Relaxed structures: ZrSnSe4

A uniaxial stress strained a sheet of ZrSnSe4 in its plane, at right angles to a shortest lattice vector. Positive strain is tensile. The atoms and the rest of the lattice relaxed, so that the only stress is the imposed one.

A sheet of ZrSnSe4, +0.5% uniaxial strain in its plane, at right angles to a shortest lattice vector, relaxed in PBEsol (VASP):
6
Lattice="0 3.7036 0 -6.7323 0 0 0 0 16.2522" pbc="T T F"
Se -4.45 0 6.53
Se -1.156 1.852 6.545
Sn 0 0 8.126
Zr -3.366 1.852 8.126
Se -2.283 0 9.722
Se -5.576 1.852 9.707

A sheet of ZrSnSe4, +1% uniaxial strain in its plane, at right angles to a shortest lattice vector, relaxed in PBEsol (VASP):
6
Lattice="0 3.7002 0 -6.7658 0 0 0 0 16.2522" pbc="T T F"
Se -4.474 0 6.533
Se -1.163 1.85 6.549
Sn 0 0 8.126
Zr -3.383 1.85 8.126
Se -2.292 0 9.719
Se -5.602 1.85 9.703

A sheet of ZrSnSe4, +2% uniaxial strain in its plane, at right angles to a shortest lattice vector, relaxed in PBEsol (VASP):
6
Lattice="0 3.6941 0 -6.8327 0 0 0 0 16.2522" pbc="T T F"
Se -4.521 0 6.54
Se -1.178 1.847 6.558
Sn 0 0 8.126
Zr -3.416 1.847 8.126
Se -2.312 0 9.713
Se -5.655 1.847 9.694

A sheet of ZrSnSe4, +2% uniaxial strain in its plane, at right angles to a shortest lattice vector, other dimensions held, relaxed in PBEsol (VASP):
6
Lattice="0 3.7075 0 -6.8327 0 0 0 0 16.2522" pbc="T T F"
Se -4.519 0 6.543
Se -1.177 1.854 6.56
Sn 0 0 8.126
Zr -3.416 1.854 8.126
Se -2.314 0 9.709
Se -5.656 1.854 9.692
